Crystal record: VRu3B (Pm-3m)

VRu3B was built from TaRu3B (Pm-3m) by replacing Ta by V.

r2SCAN: meta-GGA DFT (our DFT code), gave the structure
PBEsol: plane-wave DFT (our DFT code), relaxed for itself

Computing times, on virtual CPUs of a shared AMD EPYC server
Method | k-points | One run
r2SCAN (our DFT code) | 9×9×9 | 21 s on 1 CPU
PBEsol (our DFT code) | 9×9×9 | 11 s on 1 CPU
r2SCAN+rVV10 (VASP) | 9×9×9 | not given
MS1 (VASP) | 9×9×9 | not given
HSE06 (our DFT code) | 7×7×7 | 34 s on 2 CPUs
HSE03+SOC (our DFT code) | 7×7×7 | 92 s on 8 CPUs
RPA@r2SCAN (VASP) | n/a | not given
One run is the wall time to compute the 5-atom cell from scratch, at fixed geometry with those k-points, plus any analysis of its bands, orbitals and charges, which differs between methods. The RPA's time for a cell covers about twenty starts of its program, on the primitive cell and several k-meshes, which count as one run.

A machine-learned potential finds that this structure, once disturbed, distorts and gains at least 20 meV per atom. The plasma energy is the unscreened one, from the bands' slopes on the Fermi surface, which was sampled on a fine grid of its own, and not on the k-mesh. It is not the plasmon's energy, which is shifted by transitions between bands. Among metals that have been measured, Drude fits to optical data mostly come within 10% of such values for simple and noble metals. They are up to about 40% lower for transition metals and their compounds, and lower still for strongly correlated ones. The product ρλ of resistivity and mean free path follows from the Fermi surface alone, which was sampled on a fine grid of its own, and not on the k-mesh. It assumes one mean free path λ for all electrons, and gives neither ρ nor λ by itself. The smaller it is, the less resistivity a thin film's or wire's surfaces add. As a guide to real films it is rough: among metals that have been measured, fits to resistivity against thickness match it for some, and are larger for most, at times tenfold.

The crystal is cubic (Pm-3m). Its primitive cell in JSON:
{"lattice_angstrom": [[3.9928, 0.0, 0.0], [0.0, 3.9928, 0.0], [0.0, 0.0, 3.9928]], "species": ["B", "Ru", "Ru", "Ru", "V"], "fractional": [[0.5, 0.5, 0.5], [0.0, 0.5, 0.5], [0.5, 0.0, 0.5], [0.5, 0.5, 0.0], [0.0, 0.0, 0.0]]}

Property | Method and value
Formation energy (eV/atom) | r2SCAN gives −0.058, PBEsol gives −0.029
Volume per atom (Å³) | r2SCAN gives 12.73, PBEsol gives 12.57
Drude plasma energy (mean over directions), in eV | r2SCAN gives 4.00, PBEsol gives 4.01
Resistivity times mean free path, ρλ (mean over directions), in 10⁻¹⁶ Ω m² | r2SCAN gives 13.4, PBEsol gives 13.2

It has no band gap in r2SCAN, and the states at the Fermi level are mainly Ru d and V d. It has none in HSE06 or HSE03+SOC either.

At 0 K, PBEsol finds it unstable, with imaginary vibration at the zone centre (down to 70i cm⁻¹). The RPA's numerical error is about 5 meV per atom in a crystal with a clear gap and 15 in one without, or at times three times that, so it doesn't resolve smaller differences. In RPA@r2SCAN (VASP), at the r2SCAN geometry, this crystal's formation energy from the elements is −0.055 eV/atom.